Relaxed structures: Hf2ZrAl

One point defect at a time was put into Hf2ZrAl: Zr vacancy; Al-on-Zr antisite; Hf-on-Zr antisite. The perfect cell has 32 atoms. Its lattice was held, and the atoms relaxed.

A neutral Zr vacancy in Hf2ZrAl (P4/mmm), 32-atom cell, relaxed in r2SCAN:
{"group": "I4/mmm", "cell": {"a": 12.274, "c": 8.681}, "sites": [["Al", "8i", 0, 0.2535, 0], ["Al", "8j", 0, 0.2481, 0.5], ["Hf", "16k", 0.1259, 0.3741, 0.25], ["Hf", "16m", 0.1234, 0.1234, 0.2427], ["Zr", "2b", 0, 0, 0.5], ["Zr", "4c", 0, 0.5, 0], ["Zr", "8h", 0.246, 0.246, 0.5]]}

A neutral Zr vacancy in Hf2ZrAl (P4/mmm), 32-atom cell, relaxed in PBEsol:
{"group": "I4/mmm", "cell": {"a": 12.155, "c": 8.606}, "sites": [["Al", "8i", 0, 0.2525, 0], ["Al", "8j", 0, 0.2484, 0.5], ["Hf", "16k", 0.1259, 0.3741, 0.25], ["Hf", "16m", 0.1233, 0.1233, 0.2432], ["Zr", "2b", 0, 0, 0.5], ["Zr", "4c", 0, 0.5, 0], ["Zr", "8h", 0.2461, 0.2461, 0.5]]}

A neutral Al-on-Zr antisite in Hf2ZrAl (P4/mmm), 32-atom cell, relaxed in r2SCAN:
{"group": "I4/mmm", "cell": {"a": 12.274, "c": 8.681}, "sites": [["Al", "2a", 0, 0, 0], ["Al", "8i", 0, 0.2505, 0], ["Al", "8j", 0, 0.2485, 0.5], ["Hf", "16k", 0.1258, 0.3742, 0.25], ["Hf", "16m", 0.1227, 0.1227, 0.2436], ["Zr", "2b", 0, 0, 0.5], ["Zr", "4c", 0, 0.5, 0], ["Zr", "8h", 0.2449, 0.2449, 0.5]]}

A neutral Al-on-Zr antisite in Hf2ZrAl (P4/mmm), 32-atom cell, relaxed in PBEsol:
{"group": "I4/mmm", "cell": {"a": 12.155, "c": 8.606}, "sites": [["Al", "2a", 0, 0, 0], ["Al", "8i", 0, 0.2503, 0], ["Al", "8j", 0, 0.2489, 0.5], ["Hf", "16k", 0.1257, 0.3743, 0.25], ["Hf", "16m", 0.123, 0.123, 0.2445], ["Zr", "2b", 0, 0, 0.5], ["Zr", "4c", 0, 0.5, 0], ["Zr", "8h", 0.2452, 0.2452, 0.5]]}

A neutral Hf-on-Zr antisite in Hf2ZrAl (P4/mmm), 32-atom cell, relaxed in r2SCAN:
{"group": "I4/mmm", "cell": {"a": 12.274, "c": 8.681}, "sites": [["Al", "8i", 0, 0.2493, 0], ["Al", "8j", 0, 0.25, 0.5], ["Hf", "2a", 0, 0, 0], ["Hf", "16k", 0.1251, 0.3749, 0.25], ["Hf", "16m", 0.1247, 0.1247, 0.2492], ["Zr", "2b", 0, 0, 0.5], ["Zr", "4c", 0, 0.5, 0], ["Zr", "8h", 0.2495, 0.2495, 0.5]]}

A neutral Hf-on-Zr antisite in Hf2ZrAl (P4/mmm), 32-atom cell, relaxed in PBEsol:
{"group": "I4/mmm", "cell": {"a": 12.155, "c": 8.606}, "sites": [["Al", "8i", 0, 0.2495, 0], ["Al", "8j", 0, 0.25, 0.5], ["Hf", "2a", 0, 0, 0], ["Hf", "16k", 0.125, 0.375, 0.25], ["Hf", "16m", 0.1247, 0.1247, 0.2492], ["Zr", "2b", 0, 0, 0.5], ["Zr", "4c", 0, 0.5, 0], ["Zr", "8h", 0.2495, 0.2495, 0.5]]}
